Relaxed structures: W3MoSe8

In W3MoSe8, one W atom in 9 (site 2 of 2) was replaced by Cr or Fe. All runs used one cell of 36 atoms, in which the atoms and the lattice relaxed.

Fe substituting for W (site 2 of 2) in W3MoSe8 (P-6m2), 1 in 9, spin-polarized, relaxed in rev-vdW-DF2 (VASP):
{"group": "P-62m", "cell": {"a": 5.716, "c": 26.064}, "sites": [["Fe", "1a", 0, 0, 0], ["Mo", "1b", 0, 0, 0.5], ["Mo", "2d", "1/3", "2/3", 0.5], ["Se", "2e", 0, 0, 0.1848], ["Se", "2e", 0, 0, 0.3141], ["Se", "4h", "1/3", "2/3", 0.1844], ["Se", "4h", "1/3", "2/3", 0.3141], ["Se", "6i", 0, "2/3", 0.4356], ["Se", "6i", 0, 0.6799, 0.0627], ["W", "2c", "1/3", "2/3", 0], ["W", "6i", 0, 0.6664, 0.2493]]}
